Crystal record: Cs4P3Br3 (Cm)

Cs4P3Br3 was derived from K4P3Br3 (Cm; itself made from K2Se3 by substitution) by replacing K by Cs.

We optimised the atoms and lattice with plane-wave PBE in VASP, keeping the symmetry. We then ran the hybrid HSE06@PBE (GPAW) and r2SCAN+rVV10 (VASP) on the result.

Computing times, on virtual CPUs of a shared server
Method | k-points | One run
PBE (VASP) | 4×4×3 | not given
r2SCAN+rVV10 (VASP) | 4×4×3 | not given
HSE06@PBE (GPAW) | 2×2×2 | 87 s on 4 CPUs
One run is the wall time to compute the 10-atom cell from scratch, at fixed geometry with those k-points, plus any analysis of its bands, orbitals and charges, which differs between methods.

A machine-learned potential finds that this structure, once disturbed, distorts and gains at least 29 meV per atom. The formation energy's elemental references include the Br2 molecule and orthorhombic P.

Property | Method and value
Band gap (eV) | PBE gives 2.08, HSE06@PBE gives 2.85, r2SCAN+rVV10 gives 2.32
Formation energy (eV/atom) | PBE gives −1.010
Volume per atom (Å³) | PBE gives 52.96

In PBE the gap is direct; the valence edge is mainly P p; the conduction edge is mainly P p. Local-orbital PBE in the program SIESTA has no result, as its relaxation didn't settle in 14 steps. The machine-learned potential MACE-MPA-0 has no result, as it relaxes the crystal to another structure.

data_Cs4P3Br3
_symmetry_space_group_name_H-M 'Cm'
_symmetry_Int_Tables_number 8
_cell_length_a 12.291
_cell_length_b 8.734
_cell_length_c 10.413
_cell_angle_alpha 90
_cell_angle_beta 108.64
_cell_angle_gamma 90
loop_
_atom_site_label
_atom_site_fract_x
_atom_site_fract_y
_atom_site_fract_z
P1 0.8591 0 0.9287
P2 0.3739 0.2769 0.9416
Cs1 0.9684 0 0.2936
Cs2 0.122 0 0.8499
Cs3 0.3529 0 0.5953
Cs4 0.5427 0 0.2809
Br1 0.2431 0 0.231
Br2 0.082 0.2505 0.5565